La2VFe16 (R3m)

The starting structure is that of Sm2VFe16 (R3m), with Sm replaced by La.

VASP relaxed the atoms and the lattice in PBE, with PBE PAW potentials (V_pv, Fe_pv, La), a 520 eV cutoff, Gaussian smearing of 0.1 eV and 4×4×4 k-points along the computed cell's own vectors. The spins are collinear and spin–orbit coupling is left out, so no moment has an orbital part. An atom's moment is the part within a sphere round it, so the atoms' moments needn't add up to the cell's. In a test, such moments on V to Ni lay typically 0.2 to 0.4 μB from measured ordered moments.

Computing times, on virtual CPUs of a shared Intel Xeon server
Method | k-points | Work | Runs | Total CPU time
PBE (VASP) | 4×4×4 | 1 cell of 19 atoms, relaxed | 2 | 81 min
A total includes any relaxation, mostly from another method's geometry, and further runs for band edges, spin states, other properties or references, whose cells and meshes can differ.

The PBE formation energy is against the pure elements, each relaxed by the same method, and has no fitted corrections. In a test on known compounds, such values lay typically 0.05 eV per atom from measured enthalpies, and over 0.18 in one case of ten.

The crystal is trigonal (R3m). Its 19-atom cell in extended XYZ format, in Å:
19
Lattice="4.2801 2.4711 4.2082 -4.2801 2.4711 4.2082 0 -4.9423 4.2082" pbc="T T T"
V 0 0 1.135
Fe -2.168 1.252 6.402
Fe 0 -2.503 6.402
Fe 2.168 1.252 6.402
Fe 2.171 -1.254 6.222
Fe 0 2.507 6.222
Fe -2.171 -1.254 6.222
Fe -2.135 1.233 2.11
Fe 0 -2.465 2.11
Fe 2.135 1.233 2.11
Fe -3.028 -0.306 8.409
Fe 1.779 -2.47 8.409
Fe 1.249 2.776 8.409
Fe -1.779 -2.47 8.409
Fe 3.028 -0.306 8.409
Fe -1.249 2.776 8.409
Fe 0 0 11.462
La 0 0 8.327
La 0 0 4.357

Spin moments in μB, in the same order of atoms:
PBE: −1.55 2.31 2.31 2.31 2.34 2.34 2.34 2.11 2.11 2.11 2.46 2.46 2.46 2.46 2.46 2.46 2.34 −0.26 −0.24

Net spin moment of the 19-atom cell: PBE gives 34.06 μB
Formation energy: PBE gives 0.035 eV/atom
Volume: PBE gives 14.06 Å³ per atom

In PBE the state given has antiparallel spins that don't cancel, and no gap or one of under 0.1 eV. Its spins started with sizes of 2.5 μB on V and 3 μB on Fe. The crystal was relaxed from a start with parallel spins. No other order was tried, so the true one is left open. The relaxation kept the symmetry of the atoms and their starting spins. Any distortions of under 0.02 Å were then averaged out.

As the formation energy is positive, the crystal is unstable against its elements in this method.